Hf3ZrSe6Te2 (P2/m)

The starting structure is that of HfSe2 (P-3m1), with 1/4 of the Se replaced by Te and 1/4 of the Hf replaced by Zr in one ordered arrangement.

The geometry is from r2SCAN+D3(BJ) (our DFT code, 500 eV cutoff) under symmetry constraints. Single-point runs followed with LDA (GPAW). Values from the hybrid HSE06+D3(BJ) (our DFT code) and rVV10 (our DFT code) follow a separate relaxation.

Computing times, on virtual CPUs of a shared AMD EPYC server
Method | k-points | One run
r2SCAN+D3(BJ) (our DFT code) | 5×9×3 | 3.2 min on 2 CPUs
r2SCAN+D3(BJ) (VASP) | 5×9×3 | not given
rVV10 (our DFT code) | 5×9×3 | 1.9 min on 1 CPU
LDA (GPAW) | 5×9×3 | not given
mBEEF (VASP) | 5×9×3 | not given
r2SCAN (VASP) | 5×9×3 | not given
HSE06+D3(BJ) (our DFT code) | 5×9×3 | 60 s on 12 CPUs
One run is the wall time to compute the 12-atom cell from scratch, at fixed geometry with those k-points, plus any analysis of its bands, orbitals and charges, which differs between methods.

r2SCAN+D3(BJ): This metal's phonons change too much with the k-mesh or smearing to give. HSE06+D3(BJ) (our DFT code): In tests on layered crystals, this functional made a layer's own lattice about 1% too small, and put the layers about 3% too close. HSE06+D3(BJ) tends to make a metal's bands too wide and its moments too large, so a GGA is often nearer to measurement. The density of states is a broadened average over interpolated bands, and can be 20% or more from the value at the Fermi level itself.

Formation energy (eV/atom): r2SCAN+D3(BJ) gives −1.412, HSE06+D3(BJ) gives −1.392, rVV10 gives −1.153
Volume per atom (Å³): r2SCAN+D3(BJ) gives 26.86, HSE06+D3(BJ) gives 24.96, rVV10 gives 27.36
Bulk modulus (GPa): rVV10 gives 32
Density of states within 0.4 eV of E_F (states/eV per atom): r2SCAN+D3(BJ) gives 0.14, HSE06+D3(BJ) gives 0.11, rVV10 gives 0.20, LDA gives 0.20
Shear modulus (GPa): rVV10 gives 21

It has no band gap in r2SCAN+D3(BJ), and the states at the Fermi level are mainly Hf d and Zr d. It has none in HSE06+D3(BJ) either.

At 0 K, r2SCAN+D3(BJ) finds it unstable, with imaginary vibration at the zone centre (down to 60i cm⁻¹).

The crystal is monoclinic (P2/m). Its primitive cell in POSCAR format:
Hf3ZrSe6Te2
1.0
6.5969 0 -0.0014
0 3.7946 0
-0.0026 0 12.874
Se Zr Te Hf
6 1 2 3
Direct
0.3336 0 0.1192
0.1674 0.5 0.8805
0.3348 0 0.6188
0.6652 0 0.3812
0.8326 0.5 0.1195
0.6664 0 0.8808
0 0 0.5
0.1688 0.5 0.3561
0.8312 0.5 0.6439
0 0 0
0.5 0.5 0
0.5 0.5 0.5